Cubic Zn6GeO8 from first principles

This crystal was modelled from Mg6GeO8 (Fm-3m) by replacing Mg by Zn.

How was it computed?
PBEsol: plane-wave DFT (VASP), gave the structure
HSE06: hybrid DFT (VASP), at the PBEsol geometry
MACE-MPA-0: machine-learned potential, relaxed for itself
r2SCAN: meta-GGA DFT (GPAW), relaxed for itself

Computing times, on virtual CPUs of a shared AMD EPYC server
Method | k-points | One run
PBEsol (VASP) | 5×5×5 | not given
r2SCAN (GPAW) | 5×5×5 | 33 min on 8 CPUs
SCAN+rVV10 (VASP) | 5×5×5 | not given
PBE0 (VASP) | 3×3×3 | not given
HSE06 (VASP) | 3×3×3 | not given
MACE-MPA-0 | n/a | 1.2 s on 1 CPU
One run is the wall time to compute the 15-atom cell from scratch, at fixed geometry with those k-points, plus any analysis of its bands, orbitals and charges, which differs between methods.

Where are the atoms?
data_Zn6GeO8
_symmetry_space_group_name_H-M 'Fm-3m'
_symmetry_Int_Tables_number 225
_cell_length_a 8.51
_cell_length_b 8.51
_cell_length_c 8.51
_cell_angle_alpha 90
_cell_angle_beta 90
_cell_angle_gamma 90
loop_
_atom_site_label
_atom_site_fract_x
_atom_site_fract_y
_atom_site_fract_z
O1 0.25 0.25 0.25
O2 0 0 0.2252
Zn1 0 0.25 0.25
Ge1 0 0 0

Zn has 6 O at 2.13 to 2.14 Å; Ge has 6 O at 1.92 Å.

What does the calculation predict?
Property | Method and value
Band gap (eV) | PBEsol gives 1.20, HSE06 gives 3.11, r2SCAN gives 1.94
Formation energy (eV/atom) | PBEsol gives −1.481, MACE-MPA-0 gives −1.525, r2SCAN gives −1.596
Volume per atom (Å³) | PBEsol gives 10.27, MACE-MPA-0 gives 10.76, r2SCAN gives 10.21
Bulk modulus (GPa) | PBEsol gives 165, MACE-MPA-0 gives 150
Harmonic-mean electron mass (m_e) | PBEsol gives 0.220
Harmonic-mean hole mass (m_e) | PBEsol gives 0.84

In PBEsol the gap is direct; the valence edge is mainly O p and Zn d; the conduction edge is mainly Zn s and O s.

What is known of its stability?
At 0 K, PBEsol finds no imaginary vibration at the zone centre.